Relaxed structures: LaGaO3

Shear strain was applied to LaGaO3 between [0001] and [1-100]. The strain is the decrease of the right angle between them, in hundredths of a radian. Only the atoms relaxed in the strained cells.

LaGaO3 (R-3c), relaxed in OFR2 (VASP):
{"group": "R-3c", "cell": {"a": 5.524, "c": 13.28}, "sites": [["Ga", "6b", 0, 0, 0], ["La", "6a", 0, 0, 0.25], ["O", "18e", 0, 0.4341, 0.25]]}

LaGaO3 (R-3c), +1.8% shear strain between [0001] and [1-100], relaxed in HSE06 (VASP):
{"group": "C2/c", "cell": {"a": 9.495, "b": 5.532, "c": 5.424, "beta": 124.28}, "sites": [["Ga", "4d", 0.25, 0.25, 0.5], ["La", "4e", 0, 0.2473, 0.75], ["O", "4e", 0, 0.191, 0.25], ["O", "8f", 0.2218, 0.4604, 0.1825]]}

LaGaO3 (R-3c), +1.8% shear strain between [0001] and [1-100], relaxed in PBEsol (VASP):
{"group": "C2/c", "cell": {"a": 9.461, "b": 5.526, "c": 5.408, "beta": 124.15}, "sites": [["Ga", "4d", 0.25, 0.25, 0.5], ["La", "4e", 0, 0.2465, 0.75], ["O", "4e", 0, 0.1922, 0.25], ["O", "8f", 0.223, 0.4579, 0.181]]}

LaGaO3 (R-3c), +1.8% shear strain between [0001] and [1-100], relaxed in r2SCAN (VASP):
{"group": "C2/c", "cell": {"a": 9.515, "b": 5.539, "c": 5.435, "beta": 124.32}, "sites": [["Ga", "4d", 0.25, 0.25, 0.5], ["La", "4e", 0, 0.2477, 0.75], ["O", "4e", 0, 0.1934, 0.25], ["O", "8f", 0.2229, 0.4615, 0.1846]]}

LaGaO3 (R-3c), +1.8% shear strain between [0001] and [1-100], relaxed in OFR2 (VASP):
{"group": "C2/c", "cell": {"a": 9.464, "b": 5.524, "c": 5.409, "beta": 124.19}, "sites": [["Ga", "4d", 0.25, 0.25, 0.5], ["La", "4e", 0, 0.2475, 0.75], ["O", "4e", 0, 0.1907, 0.25], ["O", "8f", 0.2218, 0.46, 0.1819]]}

LaGaO3 (R-3c), +3.6% shear strain between [0001] and [1-100], relaxed in HSE06 (VASP):
{"group": "C2/c", "cell": {"a": 9.549, "b": 5.532, "c": 5.378, "beta": 124.05}, "sites": [["Ga", "4d", 0.25, 0.25, 0.5], ["La", "4e", 0, 0.2458, 0.75], ["O", "4e", 0, 0.1952, 0.25], ["O", "8f", 0.2247, 0.4563, 0.1815]]}

LaGaO3 (R-3c), +3.6% shear strain between [0001] and [1-100], relaxed in PBEsol (VASP):
{"group": "C2/c", "cell": {"a": 9.516, "b": 5.526, "c": 5.362, "beta": 123.92}, "sites": [["Ga", "4d", 0.25, 0.25, 0.5], ["La", "4e", 0, 0.2452, 0.75], ["O", "4e", 0, 0.1965, 0.25], ["O", "8f", 0.2259, 0.4541, 0.1801]]}

LaGaO3 (R-3c), +3.6% shear strain between [0001] and [1-100], relaxed in r2SCAN (VASP):
{"group": "C2/c", "cell": {"a": 9.57, "b": 5.539, "c": 5.388, "beta": 124.1}, "sites": [["Ga", "4d", 0.25, 0.25, 0.5], ["La", "4e", 0, 0.2465, 0.75], ["O", "4e", 0, 0.1972, 0.25], ["O", "8f", 0.2254, 0.4579, 0.1834]]}

LaGaO3 (R-3c), +3.6% shear strain between [0001] and [1-100], relaxed in OFR2 (VASP):
{"group": "C2/c", "cell": {"a": 9.519, "b": 5.524, "c": 5.363, "beta": 123.96}, "sites": [["Ga", "4d", 0.25, 0.25, 0.5], ["La", "4e", 0, 0.2462, 0.75], ["O", "4e", 0, 0.1947, 0.25], ["O", "8f", 0.2245, 0.4558, 0.1805]]}

LaGaO3 (R-3c), +5.4% shear strain between [0001] and [1-100], relaxed in HSE06 (VASP):
{"group": "C2/c", "cell": {"a": 9.585, "b": 5.532, "c": 5.331, "beta": 123.67}, "sites": [["Ga", "4d", 0.25, 0.25, 0.5], ["La", "4e", 0, 0.2549, 0.75], ["O", "4e", 0, 0.3021, 0.25], ["O", "8f", 0.2264, 0.0462, 0.7722]]}

LaGaO3 (R-3c), +5.4% shear strain between [0001] and [1-100], relaxed in PBEsol (VASP):
{"group": "C2/c", "cell": {"a": 9.571, "b": 5.526, "c": 5.315, "beta": 123.71}, "sites": [["Ga", "4d", 0.25, 0.25, 0.5], ["La", "4e", 0, 0.2446, 0.75], ["O", "4e", 0, 0.1991, 0.25], ["O", "8f", 0.2275, 0.4517, 0.1793]]}

LaGaO3 (R-3c), +5.4% shear strain between [0001] and [1-100], relaxed in r2SCAN (VASP):
{"group": "C2/c", "cell": {"a": 9.598, "b": 5.539, "c": 5.342, "beta": 123.64}, "sites": [["Ga", "4d", 0.25, 0.25, 0.5], ["La", "4e", 0, 0.2541, 0.75], ["O", "4e", 0, 0.2997, 0.25], ["O", "8f", 0.2273, 0.0447, 0.7721]]}

LaGaO3 (R-3c), +5.4% shear strain between [0001] and [1-100], relaxed in OFR2 (VASP):
{"group": "C2/c", "cell": {"a": 9.572, "b": 5.524, "c": 5.316, "beta": 123.72}, "sites": [["Ga", "4d", 0.25, 0.25, 0.5], ["La", "4e", 0, 0.2546, 0.75], ["O", "4e", 0, 0.3025, 0.25], ["O", "8f", 0.2262, 0.0467, 0.7728]]}
